Relaxed structures: W2CrS4Se2

In W2CrS4Se2, every S atom was replaced by O or Te. Each began in the structure of W2CrS4Se2, and the atoms and the lattice relaxed within its symmetry.

W2CrS4Se2 (P3m1), relaxed in rev-vdW-DF2 (VASP):
{"group": "P3m1", "cell": {"a": 3.176, "c": 19.362}, "sites": [["Cr", "1a", 0, 0, 0.9983], ["S", "1a", 0, 0, 0.5913], ["S", "1a", 0, 0, 0.7541], ["S", "1b", "1/3", "2/3", 0.2711], ["S", "1b", "1/3", "2/3", 0.4339], ["Se", "1b", "1/3", "2/3", 0.0797], ["Se", "1b", "1/3", "2/3", 0.9168], ["W", "1a", 0, 0, 0.3525], ["W", "1b", "1/3", "2/3", 0.6727]]}

W2CrTe4Se2 (P3m1), spin-polarized, relaxed in rev-vdW-DF2 (VASP):
{"group": "P3m1", "cell": {"a": 3.491, "c": 20.861}, "sites": [["Cr", "1a", 0, 0, 0.997], ["Se", "1b", "1/3", "2/3", 0.0694], ["Se", "1b", "1/3", "2/3", 0.9243], ["Te", "1a", 0, 0, 0.595], ["Te", "1a", 0, 0, 0.7715], ["Te", "1b", "1/3", "2/3", 0.2551], ["Te", "1b", "1/3", "2/3", 0.4316], ["W", "1a", 0, 0, 0.3433], ["W", "1b", "1/3", "2/3", 0.6832]]}
